Relaxed structures: NbMoN2

In NbMoN2, one Nb atom in 8 was replaced by Ta or W. All runs used one cell of 32 atoms, in which the atoms and the lattice relaxed.

NbMoN2 (P-6m2), relaxed in r2SCAN:
{"group": "P-6m2", "cell": {"a": 2.915, "c": 11.382}, "sites": [["Mo", "2h", "1/3", "2/3", 0.3778], ["N", "1a", 0, 0, 0], ["N", "1b", 0, 0, 0.5], ["N", "2g", 0, 0, 0.2543], ["Nb", "2h", "1/3", "2/3", 0.1272]]}

Ta substituting for Nb in NbMoN2 (P-6m2), 1 in 8, relaxed in r2SCAN:
{"group": "P3m1", "cell": {"a": 5.83, "c": 11.383}, "sites": [["Mo", "1a", 0, 0, 0.3783], ["Mo", "1a", 0, 0, 0.6219], ["Mo", "3d", 0.0005, 0.5003, 0.6222], ["Mo", "3d", 0.0011, 0.5006, 0.3777], ["N", "1b", "1/3", "2/3", 0.2547], ["N", "1b", "1/3", "2/3", 0.5001], ["N", "1b", "1/3", "2/3", 0.7461], ["N", "1b", "1/3", "2/3", 0.9999], ["N", "3d", 0.3307, 0.1654, 0.2534], ["N", "3d", 0.331, 0.1655, 0.0006], ["N", "3d", 0.3335, 0.1668, 0.7457], ["N", "3d", 0.334, 0.167, 0.4999], ["Nb", "1a", 0, 0, 0.8723], ["Nb", "3d", 0.0001, 0.5001, 0.8729], ["Nb", "3d", 0.0007, 0.5003, 0.1273], ["Ta", "1a", 0, 0, 0.127]]}

Ta substituting for Nb in NbMoN2 (P-6m2), 1 in 8, relaxed in PBEsol:
{"group": "P3m1", "cell": {"a": 5.795, "c": 11.314}, "sites": [["Mo", "1a", 0, 0, 0.3783], ["Mo", "1a", 0, 0, 0.622], ["Mo", "3d", 0.0004, 0.5002, 0.6222], ["Mo", "3d", 0.0009, 0.5004, 0.3778], ["N", "1b", "1/3", "2/3", 0.2545], ["N", "1b", "1/3", "2/3", 0.5], ["N", "1b", "1/3", "2/3", 0.7461], ["N", "1b", "1/3", "2/3", 0.9999], ["N", "3d", 0.3312, 0.1656, 0.2535], ["N", "3d", 0.3314, 0.1657, 0.0005], ["N", "3d", 0.3335, 0.1667, 0.7458], ["N", "3d", 0.3339, 0.1669, 0.5], ["Nb", "1a", 0, 0, 0.8722], ["Nb", "3d", 0.0001, 0.5, 0.8728], ["Nb", "3d", 0.0006, 0.5003, 0.1274], ["Ta", "1a", 0, 0, 0.1271]]}

W substituting for Nb in NbMoN2 (P-6m2), 1 in 8, relaxed in r2SCAN:
{"group": "P3m1", "cell": {"a": 5.816, "c": 11.389}, "sites": [["Mo", "1a", 0, 0, 0.3777], ["Mo", "1a", 0, 0, 0.6227], ["Mo", "3d", 0.5002, 0.0004, 0.6224], ["Mo", "3d", 0.5008, 0.0016, 0.3776], ["N", "1b", "1/3", "2/3", 0.0004], ["N", "1b", "1/3", "2/3", 0.2547], ["N", "1b", "1/3", "2/3", 0.5014], ["N", "1b", "1/3", "2/3", 0.7466], ["N", "3d", 0.3288, 0.1644, 0.2502], ["N", "3d", 0.3299, 0.1649, 0.0025], ["N", "3d", 0.333, 0.1665, 0.4993], ["N", "3d", 0.3332, 0.1666, 0.7462], ["Nb", "1a", 0, 0, 0.873], ["Nb", "3d", 0.0009, 0.5004, 0.8733], ["Nb", "3d", 0.5, 0, 0.1274], ["W", "1a", 0, 0, 0.1268]]}

W substituting for Nb in NbMoN2 (P-6m2), 1 in 8, relaxed in PBEsol:
{"group": "P3m1", "cell": {"a": 5.781, "c": 11.32}, "sites": [["Mo", "1a", 0, 0, 0.3776], ["Mo", "1a", 0, 0, 0.6226], ["Mo", "3d", 0.5001, 0.0002, 0.6225], ["Mo", "3d", 0.5005, 0.0011, 0.3774], ["N", "1b", "1/3", "2/3", 0.0003], ["N", "1b", "1/3", "2/3", 0.2545], ["N", "1b", "1/3", "2/3", 0.501], ["N", "1b", "1/3", "2/3", 0.7465], ["N", "3d", 0.3292, 0.1646, 0.2507], ["N", "3d", 0.33, 0.165, 0.0023], ["N", "3d", 0.3333, 0.1666, 0.4995], ["N", "3d", 0.3333, 0.1666, 0.7462], ["Nb", "1a", 0, 0, 0.8729], ["Nb", "3d", 0.0003, 0.5001, 0.1274], ["Nb", "3d", 0.0007, 0.5003, 0.8733], ["W", "1a", 0, 0, 0.1269]]}
